Relaxed structures: VPt4

In VPt4, one V atom in 6 was replaced by Mn, Hf or W. All runs used one cell of 30 atoms, in which the atoms and the lattice relaxed.

VPt4 (C2/m), relaxed in r2SCAN:
{"group": "C2/m", "cell": {"a": 8.748, "b": 3.858, "c": 6.187, "beta": 134.99}, "sites": [["Pt", "4i", 0.1023, 0.5, 0.3967], ["Pt", "4i", 0.2057, 0, 0.808], ["V", "2a", 0, 0, 0]]}

VPt4 (C2/m), relaxed in HSE06:
{"group": "C2/m", "cell": {"a": 8.742, "b": 3.82, "c": 6.185, "beta": 134.97}, "sites": [["Pt", "4i", 0.1011, 0.5, 0.8077], ["Pt", "4i", 0.2063, 0, 0.6052], ["V", "2a", 0, 0, 0]]}

Mn substituting for V in VPt4 (C2/m), 1 in 6, spin-polarized, relaxed in r2SCAN (doubtful):
{"group": "C2/m", "cell": {"a": 8.744, "b": 11.699, "c": 8.746, "beta": 90.04}, "sites": [["Mn", "2a", 0, 0, 0], ["Pt", "4i", 0.0974, 0, 0.6965], ["Pt", "4i", 0.0997, 0.5, 0.1992], ["Pt", "4i", 0.1956, 0.5, 0.9017], ["Pt", "4i", 0.1996, 0, 0.4018], ["Pt", "8j", 0.0969, 0.3335, 0.6986], ["Pt", "8j", 0.0981, 0.1671, 0.2006], ["Pt", "8j", 0.1992, 0.3333, 0.4029], ["Pt", "8j", 0.2001, 0.1675, 0.902], ["V", "2d", 0, 0.5, 0.5], ["V", "4g", 0, 0.3319, 0], ["V", "4h", 0, 0.1668, 0.5]]}

Mn substituting for V in VPt4 (C2/m), 1 in 6, spin-polarized, relaxed in PBEsol:
{"group": "C2/m", "cell": {"a": 8.684, "b": 11.562, "c": 8.689, "beta": 90.01}, "sites": [["Mn", "2a", 0, 0, 0], ["Pt", "4i", 0.0959, 0, 0.3015], ["Pt", "4i", 0.0974, 0.5, 0.802], ["Pt", "4i", 0.1971, 0.5, 0.0977], ["Pt", "4i", 0.1987, 0, 0.5953], ["Pt", "8j", 0.0958, 0.3336, 0.3017], ["Pt", "8j", 0.0972, 0.1676, 0.7999], ["Pt", "8j", 0.1988, 0.3334, 0.5963], ["Pt", "8j", 0.1998, 0.1675, 0.0967], ["V", "2d", 0, 0.5, 0.5], ["V", "4g", 0, 0.3327, 0], ["V", "4h", 0, 0.1672, 0.5]]}

Hf substituting for V in VPt4 (C2/m), 1 in 6, relaxed in r2SCAN:
{"group": "C2/m", "cell": {"a": 8.783, "b": 11.658, "c": 8.787, "beta": 90.04}, "sites": [["Hf", "2a", 0, 0, 0], ["Pt", "4i", 0.0968, 0, 0.6917], ["Pt", "4i", 0.1006, 0.5, 0.2005], ["Pt", "4i", 0.192, 0.5, 0.9038], ["Pt", "4i", 0.2006, 0, 0.3989], ["Pt", "8j", 0.0946, 0.3339, 0.6985], ["Pt", "8j", 0.0963, 0.1684, 0.2027], ["Pt", "8j", 0.1993, 0.3346, 0.4071], ["Pt", "8j", 0.2011, 0.1692, 0.9019], ["V", "2d", 0, 0.5, 0.5], ["V", "4g", 0, 0.332, 0], ["V", "4h", 0, 0.168, 0.5]]}

Hf substituting for V in VPt4 (C2/m), 1 in 6, relaxed in PBEsol:
{"group": "C2/m", "cell": {"a": 8.725, "b": 11.617, "c": 8.73, "beta": 90.03}, "sites": [["Hf", "2a", 0, 0, 0], ["Pt", "4i", 0.097, 0, 0.692], ["Pt", "4i", 0.1004, 0.5, 0.2005], ["Pt", "4i", 0.1922, 0.5, 0.9035], ["Pt", "4i", 0.2006, 0, 0.3993], ["Pt", "8j", 0.0949, 0.3339, 0.6987], ["Pt", "8j", 0.0965, 0.1684, 0.2026], ["Pt", "8j", 0.1993, 0.3344, 0.4067], ["Pt", "8j", 0.2014, 0.1691, 0.9018], ["V", "2d", 0, 0.5, 0.5], ["V", "4g", 0, 0.3321, 0], ["V", "4h", 0, 0.1677, 0.5]]}

W substituting for V in VPt4 (C2/m), 1 in 6, relaxed in r2SCAN:
{"group": "C2/m", "cell": {"a": 8.766, "b": 11.592, "c": 8.768, "beta": 90.01}, "sites": [["Pt", "4i", 0.0951, 0.5, 0.1992], ["Pt", "4i", 0.0963, 0, 0.6971], ["Pt", "4i", 0.1975, 0.5, 0.9046], ["Pt", "4i", 0.1986, 0, 0.4042], ["Pt", "8j", 0.0961, 0.1671, 0.199], ["Pt", "8j", 0.0962, 0.3335, 0.6977], ["Pt", "8j", 0.1981, 0.3333, 0.4043], ["Pt", "8j", 0.1988, 0.167, 0.9034], ["V", "2d", 0, 0.5, 0.5], ["V", "4g", 0, 0.3344, 0], ["V", "4h", 0, 0.1669, 0.5], ["W", "2a", 0, 0, 0]]}
